Computed properties of Sn2ZrTiO6 (Pmm2)

This crystal was derived from Pb2ZrTiO6 (Pmm2; itself made from PbTiO3 by substitution) by replacing Pb by Sn.

Method
The geometry is from PBEsol (VASP, 520 eV cutoff) under symmetry constraints. Single-point runs followed with the hybrid HSE06 (VASP) and r2SCAN (VASP). Values from the machine-learned potential MACE-MPA-0+D3(BJ) follow a separate relaxation.

Computing times, on virtual CPUs of a shared server
Method | k-points | One run
PBEsol (VASP) | 6×3×6 | 3.3 min on 1 CPU
r2SCAN (VASP) | 6×3×6 | 5.8 min on 1 CPU
HSE06 (VASP) | 3×2×3 | 8.6 min on 2 CPUs
MACE-MPA-0+D3(BJ) | n/a | under 1 s on 1 CPU
One run is the wall time to compute the 10-atom cell from scratch, at fixed geometry with those k-points, plus any analysis of its bands, orbitals and charges, which differs between methods.

A machine-learned potential finds that this structure, once disturbed, distorts and gains at least 13 meV per atom.

Structure
The crystal is orthorhombic (Pmm2). Its primitive cell in POSCAR format:
Sn2ZrTiO6
1.0
3.9442 0 0
0 7.821 0
0 0 4.3841
O Ti Zr Sn
6 1 1 2
Direct
0.5 0.7393 0.5313
0 0 0.5333
0.5 0 0.969
0.5 0.2607 0.5313
0 0.5 0.5275
0.5 0.5 0.0196
0.5 0.5 0.4145
0.5 0 0.409
0 0.743 0.842
0 0.257 0.842

Zr has 6 O at 1.93 to 2.46 Å; Ti has 5 O at 1.73 to 2.03 Å; Sn has 4 O at 2.35 to 2.42 Å.

Properties
Property | Method and value
Band gap (eV) | PBEsol gives 1.43, HSE06 gives 2.61, r2SCAN gives 1.78
Formation energy (eV/atom) | PBEsol gives −2.448, MACE-MPA-0+D3(BJ) gives −2.537
Volume per atom (Å³) | PBEsol gives 13.52, MACE-MPA-0+D3(BJ) gives 14.19
Highest TO phonon at Γ (cm⁻¹) | PBEsol gives 753, MACE-MPA-0+D3(BJ) gives 754

In PBEsol the gap is nearly direct; the valence edge is mainly O p and Sn s; the conduction edge is mainly Sn p.

Stability
At 0 K, PBEsol finds it unstable, with imaginary vibration at the zone centre (down to 64i cm⁻¹).